Relaxed structures from a DFT study of N on O's site in HfO2 (Pca21)

They can include metastable forms and reference structures, such as a clean host or a free molecule. Learned potentials proposed many of the starting structures, and made any amorphous part.

A periodic cell (Hf32NO63, charge +1), relaxed in DD-RSH-CAM:
96
Lattice="10.4923 0 0 5.2462 -10.0601 0 5.2462 0 -10.1175" pbc="T T T"
Hf 15.895 -8.876 -10.112
Hf 18.55 -6.209 -10.105
Hf 15.897 -3.879 -10.075
Hf 10.658 -3.824 -10.097
Hf 8.037 -1.183 -10.111
Hf 13.283 -1.173 -10.108
O 11.909 -5.098 -8.877
O 19.799 -9.866 -8.834
O 14.514 -9.849 -8.807
O 17.21 -5.209 -8.812
O 14.537 -5.069 -8.83
O 9.286 -4.82 -8.836
O 6.628 -0.253 -8.835
O 11.916 -0.156 -8.84
O 12.968 -7.351 -8.452
N 11.502 -7.718 -8.389
O 16.377 -7.848 -8.325
O 8.677 -7.246 -8.336
O 5.93 -2.915 -8.265
O 11.209 -2.822 -8.3
O 13.844 -2.222 -8.344
O 8.574 -2.144 -8.292
Hf 18.198 -8.883 -7.572
Hf 10.317 -6.134 -7.557
Hf 12.955 -3.86 -7.555
Hf 7.73 -3.817 -7.555
Hf 5.049 -1.204 -7.58
Hf 10.342 -1.18 -7.553
Hf 12.927 -9.113 -7.469
Hf 15.716 -6.133 -7.494
O 14.339 -9.954 -6.251
O 9.056 -9.889 -6.321
O 6.489 -5.182 -6.281
O 11.728 -5.223 -6.309
O 14.355 -4.858 -6.315
O 9.087 -4.839 -6.293
O 6.42 -0.226 -6.294
O 11.703 -0.167 -6.313
O 14.961 -7.267 -5.916
O 7.127 -7.836 -5.834
O 9.786 -7.211 -5.796
O 7.161 -2.855 -5.753
O 12.403 -2.859 -5.785
O 4.516 -2.184 -5.781
O 9.79 -2.209 -5.768
O 12.419 -7.958 -5.701
Hf 15.899 -8.893 -5.051
Hf 10.659 -8.874 -5.02
Hf 8.062 -6.21 -5.019
Hf 13.283 -6.234 -5.049
Hf 10.677 -3.863 -5.016
Hf 5.409 -3.829 -5.012
Hf 8.053 -1.22 -4.976
Hf 13.283 -1.185 -5.033
O 9.287 -9.896 -3.786
O 14.549 -9.892 -3.759
O 6.674 -5.202 -3.779
O 11.921 -5.227 -3.77
O 9.301 -4.864 -3.767
O 14.54 -4.873 -3.788
O 6.669 -0.184 -3.768
O 11.906 -0.183 -3.791
O 5.973 -7.863 -3.333
O 8.604 -7.22 -3.266
O 13.848 -7.228 -3.281
O 11.195 -7.893 -3.219
O 11.22 -2.859 -3.242
O 5.967 -2.838 -3.248
O 3.344 -2.192 -3.243
O 8.606 -2.191 -3.229
Hf 7.703 -8.891 -2.543
Hf 12.954 -8.887 -2.508
Hf 5.078 -6.225 -2.528
Hf 10.329 -6.215 -2.484
Hf 12.95 -3.864 -2.502
Hf 7.702 -3.85 -2.515
Hf 5.082 -1.164 -2.504
Hf 10.338 -1.187 -2.494
O 9.07 -9.872 -1.252
O 14.318 -9.901 -1.254
O 6.441 -5.193 -1.268
O 3.834 -4.856 -1.252
O 1.219 -0.179 -1.256
O 11.693 -5.217 -1.228
O 9.069 -4.825 -1.25
O 6.452 -0.173 -1.248
O 7.087 -7.847 -0.866
O 4.506 -7.237 -0.769
O 12.378 -7.867 -0.719
O 9.705 -7.212 -0.686
O 1.898 -2.866 -0.697
O 7.144 -2.834 -0.739
O 4.522 -2.156 -0.71
O 9.79 -2.188 -0.699
Hf 7.93 -6.169 -0.083
Hf 5.443 -8.885 -0.014

A periodic cell (Hf32NO63, net moment 1 μB), relaxed in DD-RSH-CAM:
96
Lattice="10.4923 0 0 5.2462 -10.0601 0 5.2462 0 -10.1175" pbc="T T T"
Hf 15.909 -8.883 -10.104
Hf 13.279 -6.204 -10.105
Hf 18.529 -6.206 -10.103
Hf 10.661 -3.85 -10.111
Hf 15.905 -3.856 -10.103
Hf 8.043 -1.18 -10.104
Hf 13.284 -1.175 -10.104
O 9.262 -4.817 -8.853
O 6.668 -0.209 -8.853
O 14.542 -9.89 -8.843
O 19.795 -9.856 -8.849
O 11.895 -5.213 -8.84
O 17.145 -5.209 -8.848
O 14.522 -4.854 -8.847
O 11.919 -0.171 -8.849
N 11.211 -7.858 -8.313
O 16.443 -7.882 -8.308
O 8.571 -7.183 -8.297
O 13.802 -7.215 -8.314
O 5.949 -2.857 -8.309
O 11.21 -2.854 -8.315
O 8.586 -2.172 -8.302
O 13.831 -2.168 -8.312
Hf 12.974 -8.915 -7.568
Hf 18.199 -8.873 -7.575
Hf 15.565 -6.202 -7.572
Hf 10.29 -6.125 -7.557
Hf 7.682 -3.841 -7.576
Hf 12.949 -3.848 -7.57
Hf 5.085 -1.164 -7.582
Hf 10.335 -1.18 -7.569
O 9.085 -9.872 -6.323
O 14.345 -9.897 -6.303
O 6.442 -5.205 -6.318
O 11.695 -5.192 -6.306
O 14.317 -4.852 -6.319
O 9.053 -4.826 -6.3
O 6.46 -0.175 -6.322
O 11.711 -0.174 -6.323
O 7.158 -7.88 -5.779
O 9.783 -7.189 -5.774
O 15.03 -7.208 -5.786
O 7.149 -2.844 -5.781
O 12.404 -2.843 -5.784
O 4.534 -2.174 -5.788
O 9.785 -2.179 -5.777
O 12.435 -7.908 -5.732
Hf 10.673 -8.868 -5.051
Hf 13.294 -1.169 -5.052
Hf 15.912 -8.886 -5.045
Hf 8.035 -6.205 -5.037
Hf 13.284 -6.211 -5.042
Hf 5.411 -3.849 -5.044
Hf 10.664 -3.845 -5.027
Hf 8.042 -1.178 -5.038
O 9.291 -9.876 -3.792
O 14.535 -9.881 -3.784
O 6.665 -5.204 -3.788
O 11.914 -5.207 -3.781
O 9.29 -4.852 -3.78
O 14.535 -4.851 -3.788
O 6.664 -0.179 -3.787
O 11.913 -0.177 -3.797
O 5.964 -7.884 -3.254
O 13.831 -7.205 -3.254
O 5.962 -2.85 -3.252
O 3.341 -2.176 -3.256
O 8.589 -2.184 -3.257
O 11.202 -7.883 -3.243
O 8.584 -7.205 -3.248
O 11.213 -2.853 -3.246
Hf 7.709 -8.889 -2.526
Hf 12.946 -8.881 -2.519
Hf 5.076 -6.207 -2.518
Hf 10.326 -6.205 -2.511
Hf 7.701 -3.855 -2.516
Hf 12.954 -3.853 -2.513
Hf 5.081 -1.17 -2.519
Hf 10.325 -1.178 -2.52
O 9.079 -9.878 -1.258
O 14.313 -9.897 -1.27
O 6.453 -5.207 -1.257
O 11.701 -5.209 -1.256
O 3.833 -4.852 -1.258
O 9.075 -4.849 -1.256
O 1.221 -0.19 -1.278
O 6.452 -0.177 -1.259
O 4.512 -7.219 -0.754
O 7.15 -7.879 -0.732
O 12.398 -7.882 -0.721
O 9.775 -7.203 -0.717
O 1.913 -2.858 -0.717
O 7.157 -2.849 -0.724
O 4.535 -2.178 -0.728
O 9.782 -2.176 -0.723
Hf 5.418 -8.891 -0.034

A periodic cell (Hf32NO63, charge -1), relaxed in DD-RSH-CAM:
96
Lattice="10.4923 0 0 5.2462 -10.0601 0 5.2462 0 -10.1175" pbc="T T T"
Hf 15.899 -8.886 -10.104
Hf 10.689 -8.841 -10.054
Hf 13.264 -6.225 -10.071
Hf 18.534 -6.204 -10.103
Hf 10.658 -3.852 -10.093
Hf 15.901 -3.863 -10.094
Hf 8.036 -1.173 -10.114
Hf 13.281 -1.168 -10.108
O 14.524 -9.888 -8.864
O 19.758 -9.893 -8.863
O 11.937 -5.152 -8.851
O 9.29 -4.856 -8.853
O 11.901 -0.178 -8.854
O 17.159 -5.21 -8.846
O 14.544 -4.851 -8.838
O 6.66 -0.248 -8.848
N 11.242 -7.874 -8.323
O 16.457 -7.892 -8.309
O 8.55 -7.195 -8.307
O 13.884 -7.205 -8.311
O 5.955 -2.869 -8.296
O 11.211 -2.834 -8.307
O 8.593 -2.191 -8.318
O 13.836 -2.178 -8.313
Hf 12.901 -8.861 -7.591
Hf 18.203 -8.889 -7.587
Hf 10.35 -6.239 -7.583
Hf 15.584 -6.205 -7.574
Hf 7.713 -3.861 -7.57
Hf 12.955 -3.846 -7.567
Hf 5.088 -1.164 -7.589
Hf 10.315 -1.162 -7.576
O 9.089 -9.879 -6.326
O 14.348 -9.888 -6.31
O 6.461 -5.207 -6.311
O 11.712 -5.211 -6.312
O 9.065 -4.828 -6.291
O 14.332 -4.847 -6.316
O 6.465 -0.193 -6.31
O 11.716 -0.185 -6.328
O 7.163 -7.886 -5.788
O 9.784 -7.19 -5.754
O 15.038 -7.197 -5.774
O 12.403 -2.855 -5.77
O 7.156 -2.846 -5.78
O 4.533 -2.178 -5.785
O 9.784 -2.181 -5.783
O 12.43 -7.902 -5.729
Hf 10.67 -8.88 -5.058
Hf 15.906 -8.892 -5.061
Hf 13.291 -1.172 -5.053
Hf 8.042 -6.203 -5.044
Hf 13.289 -6.2 -5.043
Hf 5.421 -3.852 -5.048
Hf 10.656 -3.865 -5.045
Hf 8.048 -1.166 -5.05
O 9.289 -9.886 -3.803
O 14.535 -9.879 -3.789
O 6.668 -5.203 -3.784
O 11.91 -5.209 -3.783
O 9.29 -4.853 -3.771
O 14.536 -4.85 -3.789
O 6.666 -0.179 -3.786
O 11.906 -0.182 -3.802
O 5.956 -7.879 -3.274
O 8.581 -7.211 -3.256
O 5.958 -2.85 -3.255
O 3.333 -2.176 -3.253
O 8.583 -2.184 -3.256
O 11.195 -7.888 -3.242
O 13.823 -7.202 -3.249
O 11.201 -2.853 -3.246
Hf 7.692 -8.891 -2.53
Hf 12.947 -8.885 -2.515
Hf 5.076 -6.209 -2.515
Hf 10.314 -6.213 -2.506
Hf 7.7 -3.857 -2.506
Hf 12.94 -3.854 -2.514
Hf 5.079 -1.169 -2.522
Hf 10.322 -1.165 -2.504
O 9.075 -9.88 -1.274
O 14.289 -9.915 -1.281
O 6.433 -5.204 -1.252
O 11.689 -5.209 -1.256
O 3.82 -4.849 -1.262
O 1.22 -0.185 -1.265
O 6.438 -0.175 -1.26
O 9.054 -4.866 -1.242
O 7.165 -7.87 -0.781
O 4.51 -7.216 -0.752
O 12.396 -7.883 -0.721
O 9.778 -7.208 -0.717
O 1.908 -2.86 -0.718
O 7.15 -2.846 -0.731
O 4.533 -2.178 -0.733
O 9.777 -2.19 -0.723

A periodic cell (Hf32NO63, charge +4, atomic moments summing to 0.8 μB), relaxed in r2SCAN:
96
Lattice="10.4923 0 0 5.2462 -10.0601 0 5.2462 0 -10.1175" pbc="T T T"
Hf 18.468 -6.191 -10.102
Hf 15.871 -3.858 -10.11
Hf 7.997 -1.2 -10.086
Hf 13.275 -1.174 -10.092
O 11.836 -5.252 -8.881
O 9.172 -4.663 -8.889
O 6.649 -0.042 -8.881
O 14.589 -9.906 -8.849
O 19.791 -9.821 -8.835
O 17.11 -5.2 -8.82
O 14.479 -4.853 -8.845
O 11.92 -0.177 -8.843
O 16.473 -7.841 -8.346
O 13.804 -7.252 -8.348
O 11.187 -2.895 -8.321
O 5.942 -2.8 -8.307
O 13.821 -2.139 -8.275
O 8.67 -7.15 -8.249
O 8.518 -2.086 -8.22
O 11.225 -7.86 -7.786
Hf 13.165 -9.025 -7.651
Hf 10.23 -5.892 -7.717
Hf 18.179 -8.854 -7.584
Hf 15.544 -6.193 -7.578
Hf 7.613 -3.795 -7.565
Hf 12.94 -3.834 -7.59
Hf 10.378 -1.211 -7.574
Hf 5.066 -1.129 -7.564
N 11.078 -7.655 -6.465
O 14.387 -9.878 -6.299
O 9.101 -9.788 -6.266
O 6.373 -5.178 -6.293
O 11.678 -5.191 -6.324
O 9.055 -5.018 -6.301
O 14.316 -4.78 -6.304
O 6.547 -0.196 -6.318
O 11.723 -0.16 -6.314
O 12.308 -7.795 -5.879
O 7.197 -7.822 -5.808
O 14.947 -7.228 -5.796
O 12.403 -2.849 -5.787
O 9.785 -2.221 -5.796
O 7.163 -2.894 -5.72
O 4.561 -2.078 -5.745
Hf 8.089 -1.215 -5.062
Hf 15.931 -8.873 -5.026
Hf 7.842 -6.112 -4.964
Hf 13.358 -6.065 -4.99
Hf 10.668 -3.854 -5.009
Hf 5.374 -3.783 -5.02
Hf 13.246 -1.187 -5.034
Hf 10.64 -9.194 -4.867
O 14.525 -9.87 -3.798
O 11.888 -5.225 -3.775
O 9.243 -4.863 -3.799
O 14.513 -4.844 -3.774
O 6.655 -0.267 -3.775
O 11.91 -0.158 -3.784
O 9.252 -9.969 -3.698
O 6.596 -5.186 -3.749
O 11.21 -7.903 -3.359
O 8.644 -7.294 -3.437
O 13.824 -7.219 -3.266
O 11.191 -2.863 -3.254
O 8.576 -2.182 -3.257
O 5.982 -7.849 -3.242
O 5.926 -2.88 -3.185
O 3.308 -2.223 -3.245
Hf 7.699 -8.886 -2.488
Hf 12.938 -8.882 -2.524
Hf 5.048 -6.217 -2.468
Hf 10.31 -6.216 -2.542
Hf 12.914 -3.856 -2.477
Hf 7.7 -3.833 -2.497
Hf 10.305 -1.198 -2.541
Hf 5.034 -1.253 -2.422
O 14.316 -9.866 -1.269
O 6.464 -5.226 -1.266
O 3.808 -4.873 -1.255
O 9.076 -4.856 -1.272
O 1.183 -0.218 -1.288
O 6.441 -0.179 -1.261
O 9.032 -9.896 -1.213
O 11.665 -5.234 -1.243
O 12.388 -7.865 -0.759
O 9.72 -7.259 -0.817
O 7.09 -7.895 -0.674
O 1.883 -2.869 -0.698
O 7.141 -2.839 -0.71
O 4.484 -2.188 -0.67
O 9.759 -2.169 -0.72
O 4.522 -7.199 -0.648
Hf 5.341 -8.976 -0.119
Hf 10.67 -8.885 -0.012
Hf 8.04 -6.216 -0.02
Hf 5.423 -3.849 -0.049

A periodic cell (Hf32NO63, charge +2, atomic moments summing to 0.7 μB), relaxed in r2SCAN:
96
Lattice="10.4923 0 0 5.2462 -10.0601 0 5.2462 0 -10.1175" pbc="T T T"
Hf 15.909 -3.862 -10.093
Hf 8.042 -1.164 -10.103
Hf 13.286 -1.175 -10.113
O 11.875 -5.144 -8.891
O 14.538 -9.829 -8.787
O 19.804 -9.838 -8.836
O 17.2 -5.2 -8.822
O 14.513 -5.061 -8.84
O 9.262 -4.773 -8.842
O 6.625 -0.171 -8.841
O 11.926 -0.163 -8.837
N 12.884 -7.398 -8.509
O 11.519 -7.689 -8.352
O 16.398 -7.837 -8.332
O 8.684 -7.225 -8.33
O 5.931 -2.889 -8.273
O 11.203 -2.844 -8.303
O 13.833 -2.212 -8.336
O 8.555 -2.102 -8.266
Hf 18.195 -8.876 -7.574
Hf 10.26 -6.068 -7.554
Hf 12.952 -3.869 -7.575
Hf 7.712 -3.795 -7.569
Hf 5.04 -1.191 -7.583
Hf 10.365 -1.192 -7.554
Hf 15.718 -6.125 -7.508
Hf 12.982 -9.177 -7.397
O 9.062 -9.874 -6.321
O 6.491 -5.185 -6.291
O 11.732 -5.24 -6.324
O 14.353 -4.856 -6.322
O 9.094 -4.84 -6.322
O 6.423 -0.25 -6.283
O 11.711 -0.171 -6.313
O 14.364 -9.98 -6.223
O 14.961 -7.289 -5.94
O 7.135 -7.837 -5.819
O 9.799 -7.214 -5.818
O 12.423 -2.862 -5.793
O 4.531 -2.177 -5.782
O 9.806 -2.221 -5.757
O 12.419 -7.95 -5.747
O 7.177 -2.872 -5.739
Hf 13.293 -6.228 -5.056
Hf 10.657 -8.88 -5.023
Hf 15.918 -8.896 -5.038
Hf 8.067 -6.209 -5.022
Hf 10.703 -3.863 -5.023
Hf 5.409 -3.829 -5.019
Hf 8.061 -1.246 -4.955
Hf 13.295 -1.184 -5.039
O 9.293 -9.879 -3.779
O 14.559 -9.888 -3.752
O 6.676 -5.213 -3.795
O 11.937 -5.231 -3.777
O 9.308 -4.855 -3.792
O 14.545 -4.866 -3.794
O 6.677 -0.186 -3.771
O 11.923 -0.187 -3.79
O 5.973 -7.869 -3.307
O 8.601 -7.206 -3.256
O 13.855 -7.231 -3.288
O 11.205 -7.883 -3.235
O 11.226 -2.862 -3.245
O 5.967 -2.833 -3.247
O 3.349 -2.188 -3.241
O 8.61 -2.184 -3.204
Hf 7.712 -8.885 -2.538
Hf 12.949 -8.886 -2.522
Hf 5.078 -6.219 -2.536
Hf 10.344 -6.198 -2.504
Hf 7.698 -3.851 -2.538
Hf 12.961 -3.859 -2.506
Hf 5.082 -1.158 -2.506
Hf 10.354 -1.192 -2.51
O 6.449 -5.183 -1.297
O 3.841 -4.847 -1.257
O 9.103 -4.775 -1.279
O 1.223 -0.19 -1.266
O 6.465 -0.178 -1.25
O 9.071 -9.854 -1.24
O 14.343 -9.863 -1.247
O 11.703 -5.215 -1.236
O 7.088 -7.851 -0.821
O 12.393 -7.862 -0.726
O 4.533 -7.214 -0.733
O 9.716 -7.199 -0.693
O 1.911 -2.854 -0.691
O 7.158 -2.84 -0.728
O 9.808 -2.155 -0.685
O 4.527 -2.142 -0.697
Hf 5.393 -8.937 -0.079
Hf 7.949 -6.126 -0.148
Hf 10.661 -8.87 0.001
Hf 13.298 -6.196 0.001
Hf 5.412 -3.819 -0.005
